Relaxed structures from a DFT study of interstitial Ta in RuSi (P213)

They can include metastable forms and reference structures, such as a clean host or a free molecule. Learned potentials proposed many of the starting structures, and made any amorphous part.

A periodic cell (Ru80Si80Ta, charge +3), relaxed in r2SCAN:
161
Lattice="4.7051 9.4102 9.4102 9.4102 -4.7051 9.4102 4.7051 9.4102 -9.4102" pbc="T T T"
Ru 6.476 8.875 -6.483
Si 5.122 7.406 -5.218
Si 7.444 9.003 -4.29
Ru 5.265 9.985 -4.057
Ru 4.135 7.457 -3.071
Si 6.761 11.659 -3.125
Ru 8.803 7.626 -2.904
Ru 8.91 12.374 -2.943
Si 6.64 6.557 -2.788
Si 4.281 5.091 -1.959
Si 8.984 5.115 -1.931
Si 8.983 9.822 -1.937
Si 9.024 14.586 -1.928
Ru 6.484 4.133 -1.796
Ru 6.446 8.737 -1.754
Ru 11.182 8.847 -1.795
Ru 7.496 11.215 -0.66
Ru 2.911 1.806 -0.562
Ru 12.317 6.509 -0.561
Ru 7.626 6.471 -0.54
Si 9.791 12.175 -0.459
Si 5.113 2.764 -0.415
Si 9.822 7.465 -0.416
Si 5.231 7.384 -0.248
Si 2.782 4.31 0.402
Si 7.481 4.265 0.412
Si 12.175 4.309 0.415
Si 7.509 8.977 0.425
Si 12.156 9.006 0.408
Si 7.495 13.762 0.419
Ru 9.922 9.972 0.527
Ru 0.554 0.582 0.562
Ru 5.286 5.205 0.574
Ru 9.975 5.27 0.572
Ru 5.252 9.883 0.612
Ru 9.96 14.687 0.553
Ru 8.82 12.31 1.734
Ru 4.141 2.912 1.79
Ru 8.845 2.921 1.806
Ru 8.857 7.61 1.794
Ru 13.554 7.644 1.778
Ru 8.851 17.042 1.777
Si 6.641 1.938 1.938
Si 1.928 1.969 1.908
Si 11.357 6.648 1.934
Ru 4.27 7.506 1.947
Si 11.338 11.336 1.914
Si 11.333 16.073 1.921
Si 6.682 6.608 1.967
Si 6.646 11.327 1.968
Si 8.984 14.496 2.739
Si 4.284 0.42 2.76
Si 4.296 5.097 2.803
Si 9.008 5.118 2.781
Si 13.695 5.124 2.765
Si 8.989 9.822 2.76
Si 13.704 9.856 2.75
Ru 6.497 4.139 2.925
Ru 11.208 4.15 2.921
Ru 11.188 8.86 2.895
Ru 11.189 13.539 2.883
Ru 6.536 8.852 2.95
Ru 12.312 1.749 4.084
Ru 2.904 1.823 4.113
Ru 7.598 1.781 4.14
Ru 12.332 6.501 4.138
Ru 7.632 11.209 4.141
Ru 12.303 11.212 4.138
Ru 12.291 15.91 4.137
Ru 7.638 6.501 4.153
Si 14.519 7.483 4.219
Si 5.144 2.754 4.27
Si 9.811 2.765 4.28
Si 5.147 7.493 4.341
Si 9.829 7.483 4.296
Si 9.825 12.169 4.281
Si 14.494 12.196 4.297
Si 7.442 -0.416 5.128
Si 7.471 4.3 5.118
Si 12.174 4.288 5.11
Si 2.807 4.374 5.09
Si 7.483 9.018 5.144
Si 12.145 9.038 5.08
Si 7.463 13.683 5.103
Si 12.171 13.683 5.094
Ru 9.951 0.549 5.249
Ru 14.693 10.026 5.245
Ru 9.963 14.604 5.222
Ru 5.236 0.56 5.271
Ru 5.284 5.295 5.281
Ru 9.967 5.274 5.263
Ru 5.261 9.991 5.272
Ru 9.96 9.972 5.278
Ru 14.638 14.688 5.288
Ru 13.579 7.728 6.398
Ru 8.835 -1.775 6.509
Ru 8.812 2.899 6.472
Ru 4.145 7.648 6.518
Ru 8.857 7.624 6.501
Ru 8.835 12.311 6.494
Ru 13.537 12.331 6.502
Si 6.627 -2.762 6.648
Si 6.634 1.931 6.643
Si 11.325 1.881 6.605
Si 11.412 6.646 6.602
Si 6.651 6.674 6.637
Si 11.337 11.346 6.647
Si 6.635 11.36 6.649
Si 16.055 11.378 6.643
Si 8.931 5.123 7.447
Si 13.688 9.887 7.436
Si 8.99 0.424 7.472
Ru 11.124 4.11 7.517
Si 8.996 9.825 7.483
Ru 11.205 -0.541 7.609
Ru 6.496 4.152 7.629
Ru 11.215 8.839 7.623
Ru 6.495 8.875 7.616
Ru 15.905 8.933 7.614
Ru 15.896 13.568 7.626
Si 14.698 6.104 7.723
Si 13.385 4.352 7.85
Ru 7.607 1.792 8.849
Ru 7.585 6.519 8.836
Ru 12.504 6.552 8.787
Ru 12.361 1.853 8.87
Ru 12.321 11.202 8.86
Ru 17.029 11.236 8.86
Si 9.818 -1.92 8.985
Si 9.799 2.798 8.996
Si 5.125 7.493 8.992
Si 9.786 7.514 8.989
Si 14.512 12.212 9.001
Si 14.626 7.746 9.292
Si 7.465 4.298 9.829
Si 7.453 9.017 9.822
Si 12.156 8.992 9.836
Ru 9.985 0.576 9.955
Ta 12.121 4.263 10.029
Ru 9.851 5.315 9.997
Ru 9.966 9.98 9.971
Ru 14.663 10.019 9.994
Ru 8.843 2.884 11.213
Ru 8.814 7.655 11.195
Ru 13.52 7.619 11.288
Si 16.055 11.378 11.339
Si 11.343 1.926 11.387
Si 11.299 6.662 11.352
Si 8.924 5.105 12.196
Si 13.695 9.833 12.209
Ru 11.212 -0.53 12.311
Si 13.713 5.105 12.273
Ru 11.17 8.845 12.335
Ru 15.898 8.834 12.32
Ru 11.184 4.187 12.376
Ru 12.328 1.816 13.587
Ru 12.284 6.508 13.591
Si 9.786 7.476 13.709
Si 14.51 7.484 13.716
Si 12.152 4.313 14.584
Si 13.705 5.148 16.891

A periodic cell (Ru80Si80Ta, charge +1), relaxed in r2SCAN:
161
Lattice="4.7051 9.4102 9.4102 9.4102 -4.7051 9.4102 4.7051 9.4102 -9.4102" pbc="T T T"
Ru 6.473 8.88 -6.491
Si 5.119 7.409 -5.229
Si 7.436 8.998 -4.291
Ru 5.27 10.005 -4.07
Ru 4.115 7.46 -3.096
Si 6.769 11.64 -3.106
Ru 8.802 7.64 -2.898
Ru 8.916 12.376 -2.948
Si 6.636 6.555 -2.787
Si 4.272 5.088 -1.961
Si 8.972 5.099 -1.929
Si 8.992 9.828 -1.934
Si 9.027 14.59 -1.934
Ru 6.49 4.134 -1.823
Ru 11.187 8.848 -1.794
Ru 6.422 8.716 -1.748
Ru 7.49 11.217 -0.676
Ru 2.919 1.801 -0.566
Ru 12.31 6.511 -0.56
Ru 7.626 6.464 -0.536
Si 9.786 12.177 -0.467
Si 5.117 2.778 -0.411
Si 9.819 7.461 -0.428
Si 5.244 7.364 -0.206
Si 2.788 4.324 0.388
Si 7.477 4.255 0.398
Si 12.172 4.311 0.409
Si 7.5 8.982 0.422
Si 12.166 9.008 0.409
Si 7.493 13.757 0.407
Ru 9.926 9.977 0.518
Ru 9.959 14.689 0.549
Ru 0.557 0.583 0.551
Ru 5.29 5.172 0.57
Ru 9.972 5.266 0.573
Ru 5.247 9.906 0.64
Ru 8.82 12.317 1.732
Ru 4.133 2.909 1.792
Ru 8.845 2.918 1.803
Ru 8.863 7.612 1.78
Ru 13.553 7.626 1.783
Ru 8.85 17.047 1.769
Si 6.637 1.936 1.94
Si 1.926 1.966 1.912
Si 11.355 6.648 1.931
Si 11.345 11.344 1.901
Si 11.328 16.078 1.92
Si 6.683 6.609 1.965
Ru 4.341 7.504 2.009
Si 6.652 11.332 1.975
Si 13.703 9.846 2.744
Si 8.99 14.493 2.74
Si 4.281 0.419 2.756
Si 4.303 5.102 2.803
Si 9.007 5.116 2.777
Si 13.692 5.137 2.754
Si 8.986 9.827 2.75
Ru 6.497 4.133 2.933
Ru 11.208 4.149 2.917
Ru 11.188 8.866 2.886
Ru 11.196 13.543 2.88
Ru 6.577 8.876 2.964
Ru 12.311 1.743 4.067
Ru 2.909 1.82 4.115
Ru 7.602 1.775 4.141
Ru 7.643 6.502 4.144
Ru 12.323 6.503 4.145
Ru 7.645 11.225 4.146
Ru 12.313 11.213 4.12
Ru 12.286 15.92 4.134
Si 14.513 7.492 4.228
Si 5.143 2.749 4.267
Si 9.815 2.759 4.274
Si 5.151 7.503 4.339
Si 9.833 7.486 4.288
Si 9.836 12.175 4.282
Si 14.5 12.197 4.308
Si 7.445 -0.426 5.124
Si 7.474 4.302 5.118
Si 12.173 4.297 5.109
Si 2.801 4.37 5.094
Si 12.157 9.035 5.068
Si 7.463 13.682 5.106
Si 12.179 13.693 5.098
Si 7.494 9.035 5.151
Ru 14.681 10.009 5.24
Ru 9.958 14.609 5.213
Ru 5.244 0.561 5.276
Ru 9.956 0.551 5.251
Ru 5.289 5.3 5.282
Ru 9.962 5.274 5.258
Ru 5.266 9.997 5.266
Ru 9.972 9.971 5.269
Ru 14.618 14.682 5.305
Ru 13.567 7.722 6.422
Ru 8.826 -1.785 6.515
Ru 8.831 2.904 6.469
Ru 8.859 7.628 6.496
Ru 4.14 7.661 6.509
Ru 8.849 12.306 6.492
Ru 13.536 12.308 6.501
Si 6.618 -2.762 6.641
Si 6.646 1.931 6.638
Si 11.322 1.884 6.613
Si 11.398 6.65 6.601
Si 6.651 6.682 6.63
Si 11.336 11.345 6.645
Si 6.642 11.357 6.646
Si 16.051 11.377 6.634
Si 8.924 5.135 7.438
Si 13.686 9.888 7.434
Si 9.006 0.409 7.48
Ru 11.114 4.144 7.536
Si 9.004 9.832 7.476
Ru 11.227 -0.562 7.602
Ru 6.501 4.154 7.624
Ru 11.216 8.841 7.622
Ru 6.493 8.878 7.609
Ru 15.907 8.934 7.599
Ru 15.89 13.563 7.626
Si 14.671 6.061 7.711
Si 13.385 4.284 7.901
Ru 7.616 1.791 8.84
Ru 12.367 1.896 8.841
Ru 7.582 6.524 8.834
Ru 12.462 6.512 8.787
Ru 12.315 11.203 8.863
Ru 17.03 11.235 8.852
Si 9.812 -1.91 8.979
Si 9.82 2.785 8.993
Si 5.123 7.496 8.985
Si 9.78 7.518 8.981
Si 14.509 12.208 8.998
Si 14.622 7.73 9.26
Si 7.462 4.308 9.817
Si 7.455 9.017 9.817
Si 12.144 8.998 9.839
Ru 9.974 0.586 9.964
Ru 9.894 5.322 9.969
Ru 9.962 9.978 9.969
Ru 14.664 10.013 9.986
Ta 12.163 4.211 10.075
Ru 8.839 2.92 11.187
Ru 8.814 7.646 11.192
Ru 13.52 7.633 11.255
Si 16.055 11.377 11.328
Si 11.357 1.921 11.387
Si 11.311 6.651 11.359
Si 8.925 5.126 12.183
Si 13.695 9.839 12.2
Ru 11.213 -0.532 12.31
Si 13.73 5.103 12.286
Ru 11.165 8.839 12.333
Ru 15.89 8.833 12.316
Ru 11.143 4.177 12.351
Ru 12.315 1.81 13.597
Ru 12.294 6.51 13.575
Si 9.789 7.475 13.725
Si 14.505 7.491 13.718
Si 12.129 4.314 14.57
Si 13.7 5.158 16.882

A periodic cell (Ru80Si80Ta, charge -1), relaxed in r2SCAN:
161
Lattice="4.7051 9.4102 9.4102 9.4102 -4.7051 9.4102 4.7051 9.4102 -9.4102" pbc="T T T"
Ru 6.463 8.858 -6.451
Si 5.05 7.513 -5.125
Si 7.463 9.004 -4.259
Si 7.458 13.682 -4.278
Ru 5.258 5.361 -4.225
Ru 5.251 9.972 -4.14
Ru 4.121 7.636 -2.907
Ru 8.862 7.659 -2.903
Ru 8.86 12.319 -2.906
Si 6.657 6.702 -2.787
Si 6.651 11.331 -2.757
Ru 6.653 4.385 -2.006
Si 4.32 5.215 -1.985
Si 9.029 5.177 -1.93
Si 9.016 9.85 -1.93
Si 8.99 14.521 -1.942
Ru 6.486 8.869 -1.781
Ru 11.211 8.873 -1.781
Ru 7.639 11.207 -0.55
Ru 2.931 1.589 -0.511
Ru 12.292 6.528 -0.549
Ru 7.64 6.582 -0.52
Ta 5.207 3.035 -0.444
Si 5.13 7.507 -0.361
Si 9.841 7.503 -0.393
Si 9.84 12.19 -0.409
Si 2.76 4.284 0.442
Si 12.145 4.302 0.442
Si 7.491 4.355 0.394
Si 7.489 9.004 0.424
Si 12.184 9.017 0.423
Si 7.459 13.686 0.417
Ru 0.42 0.563 0.602
Ru 5.233 5.283 0.637
Ru 9.95 5.283 0.564
Ru 5.305 9.986 0.598
Ru 9.986 9.995 0.574
Ru 10.002 14.682 0.559
Ru 8.821 2.918 1.768
Ru 8.878 7.648 1.814
Ru 13.546 7.633 1.785
Ru 4.17 7.666 1.846
Ru 8.862 12.344 1.797
Ru 8.815 16.986 1.797
Si 6.625 1.955 1.909
Ru 4.118 2.882 1.854
Si 6.656 6.697 1.927
Si 11.345 6.656 1.934
Si 11.37 11.358 1.932
Si 1.893 1.928 1.952
Si 6.664 11.361 1.968
Si 11.329 16.03 1.99
Si 4.321 0.416 2.814
Si 4.283 5.114 2.821
Si 8.99 5.099 2.758
Si 13.631 5.095 2.795
Si 9.018 9.846 2.794
Si 13.713 9.817 2.773
Si 8.997 14.55 2.777
Ru 6.477 4.133 2.925
Ru 11.208 4.152 2.896
Ru 6.531 8.872 2.947
Ru 11.227 8.872 2.903
Ru 11.23 13.568 2.902
Ru 7.618 1.792 4.119
Ru 12.282 1.808 4.145
Ru 7.611 6.47 4.101
Ru 12.353 11.225 4.136
Ru 2.9 1.771 4.168
Ru 12.31 6.513 4.154
Si 9.833 7.457 4.232
Ru 7.63 11.236 4.169
Si 9.851 12.191 4.238
Ru 12.332 15.928 4.159
Si 5.116 2.756 4.296
Si 9.809 2.771 4.26
Si 5.114 7.474 4.282
Si 14.518 7.47 4.304
Si 14.579 12.139 4.284
Si 7.499 -0.399 5.127
Si 7.467 4.281 5.102
Si 12.159 4.286 5.106
Si 7.497 9.025 5.116
Si 12.212 8.983 5.109
Si 7.448 13.73 5.123
Si 12.225 13.749 5.092
Ru 9.953 5.24 5.242
Ru 5.285 0.57 5.272
Ru 9.956 0.569 5.265
Ru 5.256 5.258 5.267
Ru 14.664 9.921 5.275
Ru 5.29 9.98 5.311
Ru 10.038 9.972 5.261
Ru 14.701 14.716 5.292
Ru 8.806 7.554 6.392
Si 11.457 11.588 6.432
Ru 8.976 12.445 6.433
Ru 8.861 -1.782 6.521
Ru 8.841 2.906 6.485
Ru 4.109 7.599 6.473
Ru 13.555 7.587 6.521
Ru 13.669 12.33 6.461
Si 6.651 1.947 6.648
Si 6.62 6.601 6.625
Si 11.371 6.552 6.634
Si 16.033 11.344 6.642
Si 6.657 -2.733 6.651
Si 11.334 1.923 6.664
Si 6.715 11.359 6.66
Si 9.027 0.416 7.49
Si 8.988 5.099 7.455
Si 13.706 5.11 7.468
Si 13.709 9.799 7.489
Si 9.687 10.468 7.505
Ru 11.187 4.145 7.616
Ru 6.512 4.166 7.62
Ru 11.22 8.702 7.625
Ru 6.366 8.783 7.629
Ru 15.915 8.824 7.611
Ru 11.215 -0.571 7.652
Ru 15.912 13.566 7.653
Si 8.556 8.746 8.298
Ru 12.184 11.205 8.745
Ru 17.009 11.17 8.842
Ru 7.637 1.805 8.851
Ru 12.332 1.811 8.863
Ru 12.373 6.447 8.89
Ru 7.688 6.539 8.867
Si 9.828 -1.946 9
Si 9.842 2.757 9.007
Si 5.045 7.443 9.001
Si 14.558 7.467 9.018
Si 14.479 12.143 8.961
Si 10.113 7.342 9.25
Si 12.199 4.241 9.835
Si 7.499 4.293 9.83
Si 12.25 8.997 9.816
Ru 14.667 9.938 9.93
Ru 9.985 0.57 9.998
Ru 10.006 5.203 10.02
Ru 9.989 9.863 9.983
Si 7.178 8.944 10.103
Ru 8.862 2.916 11.209
Ru 13.563 7.613 11.218
Si 11.375 1.955 11.349
Ru 8.838 7.608 11.27
Si 16.011 11.335 11.344
Si 11.394 6.59 11.426
Si 9.01 5.112 12.221
Si 13.743 5.137 12.219
Si 13.715 9.835 12.167
Ru 11.196 -0.581 12.335
Ru 11.218 8.826 12.341
Ru 15.909 8.867 12.333
Ru 11.202 4.143 12.362
Ru 12.315 1.769 13.561
Ru 12.365 6.501 13.588
Si 9.831 7.49 13.721
Si 14.56 7.482 13.73
Si 12.176 4.303 14.552
Si 13.619 5.128 16.87

A periodic cell (Ru80Si80Ta, atomic moments summing to 1.1 μB), relaxed in r2SCAN:
161
Lattice="4.7051 9.4102 9.4102 9.4102 -4.7051 9.4102 4.7051 9.4102 -9.4102" pbc="T T T"
Ru 6.464 8.859 -6.453
Si 5.058 7.506 -5.12
Si 7.463 9.006 -4.262
Si 7.454 13.686 -4.277
Ru 5.26 5.345 -4.211
Ru 5.25 9.97 -4.136
Ru 4.125 7.629 -2.903
Ru 8.855 7.656 -2.903
Ru 8.855 12.327 -2.902
Si 6.653 6.695 -2.777
Si 6.647 11.337 -2.756
Ru 6.656 4.346 -1.989
Si 4.325 5.212 -1.967
Si 9.023 5.177 -1.927
Si 9.007 9.847 -1.927
Si 8.988 14.529 -1.935
Ru 6.487 8.869 -1.78
Ru 11.204 8.872 -1.778
Ru 2.92 1.659 -0.583
Ru 12.301 6.525 -0.549
Ru 7.633 6.582 -0.519
Ru 7.632 11.208 -0.549
Ta 5.204 3.029 -0.399
Si 5.127 7.51 -0.362
Si 9.833 7.506 -0.393
Si 9.832 12.193 -0.41
Si 2.757 4.279 0.44
Si 12.147 4.301 0.438
Si 7.491 4.366 0.405
Si 7.485 9.005 0.429
Si 12.178 9.019 0.423
Si 7.456 13.695 0.421
Ru 0.443 0.577 0.611
Ru 5.219 5.295 0.642
Ru 9.953 5.287 0.564
Ru 5.294 9.981 0.595
Ru 9.977 9.996 0.574
Ru 9.992 14.688 0.553
Ru 8.818 2.913 1.757
Ru 8.872 7.646 1.819
Ru 13.54 7.64 1.787
Ru 4.155 7.665 1.847
Ru 8.854 12.345 1.798
Ru 8.817 16.998 1.8
Si 6.607 1.951 1.92
Ru 4.112 2.904 1.887
Si 6.655 6.69 1.94
Si 11.342 6.661 1.934
Si 11.356 11.366 1.933
Si 1.889 1.951 1.961
Si 6.658 11.357 1.966
Si 11.328 16.032 1.982
Si 4.316 0.428 2.806
Si 4.283 5.12 2.834
Si 8.98 5.101 2.754
Si 13.638 5.1 2.796
Si 9.009 9.846 2.79
Si 13.702 9.824 2.769
Si 8.993 14.554 2.768
Ru 6.494 4.145 2.925
Ru 11.192 4.144 2.901
Ru 6.521 8.866 2.944
Ru 11.22 8.874 2.911
Ru 11.219 13.573 2.905
Ru 7.616 1.793 4.122
Ru 12.286 1.804 4.146
Ru 7.609 6.476 4.117
Ru 12.306 6.505 4.148
Ru 12.346 11.233 4.135
Ru 2.893 1.774 4.175
Si 9.834 7.455 4.228
Ru 7.62 11.227 4.17
Ru 12.326 15.929 4.156
Si 5.112 2.767 4.296
Si 9.806 2.768 4.271
Si 5.108 7.475 4.286
Si 14.515 7.466 4.3
Si 14.572 12.143 4.279
Si 9.828 12.207 4.255
Si 7.485 -0.399 5.129
Si 7.465 4.284 5.109
Si 12.161 4.281 5.107
Si 7.481 9.019 5.124
Si 12.211 8.993 5.107
Si 7.445 13.73 5.118
Si 12.225 13.745 5.089
Ru 9.958 5.239 5.244
Ru 5.277 0.576 5.275
Ru 9.955 0.569 5.271
Ru 5.252 5.26 5.267
Ru 14.66 9.931 5.277
Ru 5.271 9.974 5.298
Ru 10.031 9.995 5.262
Ru 14.692 14.712 5.29
Ru 8.829 7.568 6.387
Si 11.469 11.568 6.439
Ru 8.853 -1.78 6.516
Ru 8.838 2.908 6.489
Ru 4.095 7.601 6.475
Ru 13.553 7.588 6.513
Ru 13.665 12.327 6.463
Ru 8.927 12.432 6.483
Si 6.644 1.95 6.649
Si 6.627 6.606 6.617
Si 11.371 6.557 6.63
Si 16.03 11.345 6.645
Si 6.674 11.354 6.643
Si 6.649 -2.735 6.653
Si 11.336 1.929 6.66
Si 9.012 0.416 7.489
Si 8.991 5.101 7.456
Si 13.705 5.106 7.473
Si 13.707 9.798 7.479
Si 9.696 10.463 7.514
Ru 11.209 -0.562 7.64
Ru 11.19 4.142 7.618
Ru 6.506 4.167 7.622
Ru 11.231 8.712 7.611
Ru 6.364 8.774 7.611
Ru 15.906 8.832 7.618
Ru 15.907 13.571 7.651
Si 8.543 8.75 8.293
Ru 12.209 11.199 8.761
Ru 7.629 1.806 8.852
Ru 12.328 1.81 8.866
Ru 12.368 6.45 8.888
Ru 7.69 6.534 8.859
Ru 17.002 11.182 8.85
Si 9.827 -1.94 8.999
Si 9.834 2.758 9.001
Si 5.037 7.462 8.999
Si 14.554 7.464 9.015
Si 14.488 12.15 8.961
Si 10.107 7.339 9.23
Si 12.193 4.246 9.837
Si 7.493 4.297 9.829
Si 12.239 8.985 9.826
Ru 14.657 9.947 9.944
Ru 9.981 0.571 9.987
Ru 9.998 5.206 10.015
Ru 9.991 9.841 9.961
Si 7.194 8.971 10.098
Ru 8.855 2.913 11.208
Ru 13.562 7.609 11.221
Ru 8.832 7.61 11.26
Si 16.014 11.338 11.345
Si 11.364 1.951 11.354
Si 11.384 6.599 11.418
Si 9.002 5.11 12.219
Si 13.728 5.134 12.216
Si 13.702 9.831 12.17
Ru 11.179 -0.57 12.339
Ru 11.209 8.835 12.342
Ru 15.899 8.864 12.332
Ru 11.196 4.147 12.358
Ru 12.306 1.777 13.561
Ru 12.35 6.501 13.585
Si 9.829 7.491 13.722
Si 14.544 7.482 13.726
Si 12.169 4.303 14.55
Si 13.621 5.124 16.873

A periodic cell (Ru80Si80Ta, charge +2, atomic moments summing to 1 μB), relaxed in r2SCAN:
161
Lattice="4.7051 9.4102 9.4102 9.4102 -4.7051 9.4102 4.7051 9.4102 -9.4102" pbc="T T T"
Ru 6.514 8.912 -6.472
Si 5.096 7.474 -5.111
Ru 7.495 11.352 -5.129
Si 7.459 13.753 -4.25
Si 7.408 9.069 -4.243
Ru 5.198 5.237 -4.122
Ru 5.22 9.986 -4.105
Ru 4.132 7.623 -2.905
Ru 8.77 7.658 -2.935
Ru 8.835 12.366 -2.863
Si 6.572 6.644 -2.757
Si 6.607 11.374 -2.723
Si 4.269 5.112 -1.913
Si 8.994 5.142 -1.95
Si 8.966 9.841 -1.893
Si 9.003 14.55 -1.908
Ru 6.488 4.156 -1.789
Ru 11.205 8.821 -1.804
Ru 6.472 8.869 -1.77
Ru 7.615 6.52 -0.578
Ru 2.913 1.813 -0.531
Ru 7.599 11.209 -0.541
Si 5.116 2.789 -0.428
Ru 12.37 6.464 -0.406
Si 5.105 7.482 -0.407
Si 9.816 7.488 -0.385
Si 9.807 12.18 -0.397
Si 2.761 4.314 0.43
Si 7.475 4.318 0.407
Si 7.46 9.001 0.427
Si 12.175 8.985 0.445
Si 7.458 13.702 0.439
Si 12.157 4.267 0.485
Ru 0.587 0.576 0.603
Ru 5.266 5.283 0.554
Ru 9.945 5.279 0.573
Ru 5.261 9.982 0.573
Ru 9.961 9.962 0.559
Ru 9.95 14.662 0.574
Ru 4.163 2.945 1.832
Ru 8.835 2.936 1.785
Ru 4.13 7.618 1.802
Ru 8.837 7.626 1.8
Ru 13.568 7.64 1.84
Ru 8.824 12.312 1.798
Ru 8.861 17.029 1.809
Si 6.642 1.969 1.921
Si 6.641 6.649 1.943
Si 11.336 11.33 1.945
Si 11.273 16.05 1.921
Si 1.927 1.986 1.972
Si 11.34 6.65 1.96
Si 6.631 11.355 1.955
Ta 4.254 0.532 2.81
Si 8.989 5.134 2.772
Si 13.696 5.133 2.792
Si 4.286 5.171 2.774
Si 8.986 9.829 2.771
Si 13.692 9.849 2.781
Si 8.968 14.516 2.78
Ru 6.488 4.196 2.906
Ru 11.202 4.161 2.919
Ru 6.5 8.845 2.931
Ru 11.189 8.857 2.928
Ru 11.152 13.508 2.926
Ru 12.32 1.813 4.145
Ru 7.638 1.94 4.127
Ru 12.134 15.816 4.134
Ru 7.624 6.509 4.156
Ru 12.31 6.51 4.158
Ru 7.611 11.199 4.158
Ru 12.313 11.201 4.158
Si 9.847 2.832 4.32
Si 5.095 2.855 4.318
Si 5.129 7.484 4.325
Si 9.821 7.479 4.305
Si 14.497 7.513 4.309
Si 9.798 12.162 4.31
Si 14.511 12.197 4.303
Si 7.473 4.32 5.139
Si 12.175 4.307 5.133
Si 7.486 8.996 5.136
Si 12.166 9.006 5.135
Si 12.104 13.649 5.134
Si 7.488 13.706 5.126
Si 7.78 -0.017 5.231
Ru 5.214 0.609 5.28
Ru 10.017 0.608 5.275
Ru 5.268 5.282 5.284
Ru 9.972 5.275 5.281
Ru 5.297 9.949 5.312
Ru 9.965 9.974 5.285
Ru 14.667 10.005 5.294
Ru 14.708 14.803 5.262
Si 6.248 -1.609 5.433
Ru 8.85 -1.816 6.489
Ru 8.845 2.932 6.535
Ru 4.155 7.622 6.542
Ru 8.849 7.619 6.508
Ru 13.54 7.633 6.51
Ru 8.832 12.316 6.52
Ru 13.551 12.371 6.492
Si 11.35 11.355 6.65
Si 6.617 1.984 6.679
Si 11.355 1.972 6.668
Si 11.347 6.648 6.656
Si 6.645 6.651 6.656
Si 16.065 11.337 6.67
Si 6.64 11.351 6.677
Si 6.83 -3.113 6.928
Si 9.024 0.414 7.523
Si 8.995 5.121 7.489
Si 13.675 5.124 7.498
Si 8.994 9.828 7.491
Si 13.693 9.834 7.481
Ru 11.195 -0.548 7.641
Ru 6.487 4.145 7.647
Ru 11.202 4.159 7.637
Ru 11.2 8.85 7.625
Ru 6.522 8.847 7.662
Ru 15.891 8.865 7.651
Ru 15.931 13.523 7.661
Ru 7.605 6.48 8.843
Ru 12.338 11.216 8.841
Ru 7.604 1.77 8.86
Ru 12.317 1.804 8.861
Ru 12.314 6.507 8.872
Ru 17.025 11.196 8.878
Si 9.864 -1.928 9.048
Si 9.81 2.776 9.006
Si 9.817 7.444 8.961
Si 5.123 7.468 9.017
Si 14.513 7.482 9.011
Si 14.52 12.176 9.018
Si 7.455 4.286 9.841
Si 12.168 4.293 9.837
Si 12.209 9.006 9.821
Si 7.489 9.023 9.853
Ru 10.006 9.988 9.928
Ru 9.966 0.575 9.985
Ru 9.967 5.255 9.986
Ru 14.671 9.979 9.994
Ru 8.83 2.91 11.212
Ru 8.807 7.535 11.162
Ru 13.548 7.621 11.22
Si 11.338 1.944 11.371
Si 11.364 6.605 11.383
Si 16.052 11.359 11.36
Si 8.96 5.096 12.188
Si 13.739 5.082 12.163
Si 13.692 9.846 12.179
Ru 11.183 -0.502 12.34
Ru 11.179 4.147 12.343
Ru 15.894 8.861 12.347
Ru 11.294 8.798 12.509
Si 9.342 7.53 13.403
Ru 12.416 6.408 13.548
Ru 12.327 1.82 13.586
Si 14.569 7.44 13.709
Si 12.186 4.25 14.537
Si 13.77 5.11 16.957

A periodic cell (Ru36Si36Ta, charge +1), relaxed in r2SCAN:
73
Lattice="0 -4.7051 -9.4102 -9.4102 0 4.7051 -4.7051 9.4102 0" pbc="T T T"
Ru -5.284 2.899 -7.629
Si -2.757 -2.75 -7.523
Si -5.111 0.433 -6.651
Si -5.119 5.116 -6.669
Si -5.029 -4.273 -6.602
Ru -2.934 -0.572 -6.54
Ru -7.57 4.161 -6.533
Ru -1.786 -2.886 -5.327
Ru -11.25 1.808 -5.307
Ru -6.552 1.787 -5.321
Ru -6.488 -2.917 -5.18
Si -9.008 -1.901 -5.155
Si -4.282 -1.916 -5.163
Si -8.999 2.754 -5.228
Si -4.359 2.793 -5.184
Si -6.688 -0.41 -4.375
Si -6.599 4.298 -4.352
Si -2.012 -0.451 -4.313
Si -11.35 -0.405 -4.346
Si -11.386 4.305 -4.262
Ru -8.89 -4.111 -4.171
Ru -8.883 0.544 -4.247
Ru -4.227 0.556 -4.229
Ru -8.769 5.289 -4.216
Ru -4.252 5.292 -4.151
Ru -9.97 2.866 -3.043
Ru -5.28 7.674 -2.966
Ru -9.978 -1.767 -2.947
Ru -5.286 -1.725 -2.937
Ru -5.302 2.884 -2.945
Si -7.544 -2.681 -2.785
Si -7.498 1.914 -2.766
Si -2.87 1.948 -2.809
Si -12.238 1.967 -2.825
Si -7.477 6.703 -2.83
Si -9.87 0.452 -2.01
Si -5.115 0.454 -2.008
Si -5.189 5.119 -1.974
Ta -9.913 5.374 -1.957
Ru -2.914 -0.484 -1.86
Ru -7.678 -0.444 -1.852
Ru -12.249 4.203 -1.817
Ru -2.975 4.199 -1.83
Ru -7.608 4.094 -1.694
Si -9.796 3.182 -0.758
Ru -11.378 1.668 -0.618
Ru -6.4 1.771 -0.564
Ru -1.81 1.864 -0.607
Ru -6.529 6.596 -0.63
Si -9.046 -1.844 -0.447
Si -4.242 2.762 -0.432
Ru -11.377 6.752 -0.448
Si -4.329 7.519 -0.431
Si -9.026 7.601 -0.418
Si -6.665 -0.377 0.39
Si -6.607 9.038 0.356
Ru -4.107 0.553 0.549
Si -11.47 4.51 0.482
Si -6.405 4.587 0.46
Ru -8.958 5.341 0.495
Ru -4.133 5.285 0.513
Ru -8.834 0.705 0.554
Si -8.055 3.035 0.563
Ru -10.132 2.986 1.706
Ru -5.218 2.908 1.769
Ru -9.978 7.678 1.825
Si -12.247 6.702 1.933
Si -7.494 6.678 1.891
Si -7.214 1.644 2.093
Si -9.855 0.468 2.72
Ru -7.618 4.102 2.761
Si -9.869 5.145 2.769
Ru -12.329 8.878 2.927
